Crystal record: CsRbCdZn2O4 (Cm)

CsRbCdZn2O4 was built from Rb2CdZn2O4 (C2/m) by replacing 50% of the Rb by Cs in an ordered pattern.

The geometry is from HSE06 (our DFT code, 420 eV cutoff) under symmetry constraints. Values from r2SCAN (our DFT code) and the machine-learned potential MACE-MPA-0+D3(BJ) follow a separate relaxation.

Computing times, on virtual CPUs of a shared AMD EPYC server
Method | k-points | One run
HSE06 (our DFT code) | 7×4×7 | 74 s on 4 CPUs
r2SCAN (our DFT code) | 7×4×7 | 99 s on 1 CPU
TPSS (VASP) | 7×4×7 | not given
mTASK (VASP) | 7×4×7 | not given
DD-RSH-CAM (our DFT code) | 4×2×4 | 83 s on 1 CPU
MACE-MPA-0+D3(BJ) | n/a | under 1 s on 1 CPU
One run is the wall time to compute the 9-atom cell from scratch, at fixed geometry with those k-points, plus any analysis of its bands, orbitals and charges, which differs between methods. One run of DD-RSH-CAM (our DFT code) leaves out the run for its permittivity.

The crystal is monoclinic (Cm). Its primitive cell in fractional coordinates:
a, b, c = 3.437, 6.543, 7.326 Å; α, β, γ = 105.48°, 103.56°, 90°
O 0.2172 0.1549 0.4344
O 0.7874 0.8447 0.5748
O 0.4574 0.1903 0.9149
O 0.5415 0.8196 0.0829
Zn 0.326 0.9992 0.6521
Zn 0.6749 0.0025 0.3499
Cs 0.1268 0.5293 0.2536
Rb 0.8721 0.4611 0.7442
Cd 0.9967 0.9984 0.9933

Property | Method and value
Band gap (eV) | HSE06 gives 2.58, r2SCAN gives 1.78
Formation energy (eV/atom) | HSE06 gives −1.261, r2SCAN gives −1.430, MACE-MPA-0+D3(BJ) gives −1.421
Volume per atom (Å³) | HSE06 gives 17.11, r2SCAN gives 16.79, MACE-MPA-0+D3(BJ) gives 16.96
Bulk modulus (GPa) | MACE-MPA-0+D3(BJ) gives 48
Harmonic-mean electron mass (m_e) | r2SCAN gives 0.337

The hybrid DD-RSH-CAM in our DFT code disagrees on the band gap, giving 3.99 eV. LDA in the program Quantum ESPRESSO disagrees on the band gap, giving 1.11 eV.

At 0 K, HSE06 finds no imaginary vibration at the zone centre, though PBEsol in our DFT code finds almost no stiffness against one strain.